Relaxed structures: GaInN2

The Ga and In atoms of GaInN2 were arranged in different patterns on the sites that they share. All patterns used one cell of 16 atoms with 8 of these sites, and the atoms and the lattice relaxed.

GaInN2 (Pmc21), Pm order with 67% unlike pairs, relaxed in LDA (VASP):
{"group": "Pmc2_1", "cell": {"a": 3.31, "b": 5.796, "c": 5.409}, "sites": [["Ga", "2a", 0, 0.1608, 0.0018], ["In", "2b", 0.5, 0.3268, 0.5013], ["N", "2a", 0, 0.143, 0.3581], ["N", "2b", 0.5, 0.3162, 0.8988]]}

GaInN2 (Cm), relaxed in LDA (VASP):
{"group": "Cm", "cell": {"a": 10.828, "b": 6.658, "c": 7.906, "beta": 133.04}, "sites": [["Ga", "2a", 0.1697, 0, 0.3336], ["Ga", "2a", 0.2446, 0, 0.9966], ["Ga", "4b", 0.4162, 0.2458, 0.8348], ["In", "2a", 0.158, 0.5, 0.3271], ["In", "2a", 0.2531, 0.5, 0.9977], ["In", "4b", 0.0014, 0.2472, 0.5052], ["N", "2a", 0.0482, 0.5, 0.9794], ["N", "2a", 0.0583, 0, 0.9957], ["N", "2a", 0.4555, 0, 0.311], ["N", "2a", 0.4916, 0.5, 0.3324], ["N", "4b", 0.2424, 0.2324, 0.8456], ["N", "4b", 0.3072, 0.2383, 0.511]]}

GaInN2 (Pmn21), Pm order with 50% unlike pairs, relaxed in LDA (VASP):
{"group": "Pmn2_1", "cell": {"a": 3.313, "b": 5.833, "c": 5.366}, "sites": [["Ga", "2a", 0, 0.5799, 0.4995], ["In", "2a", 0, 0.9056, 0.9999], ["N", "2a", 0, 0.5593, 0.8651], ["N", "2a", 0, 0.8933, 0.3955]]}
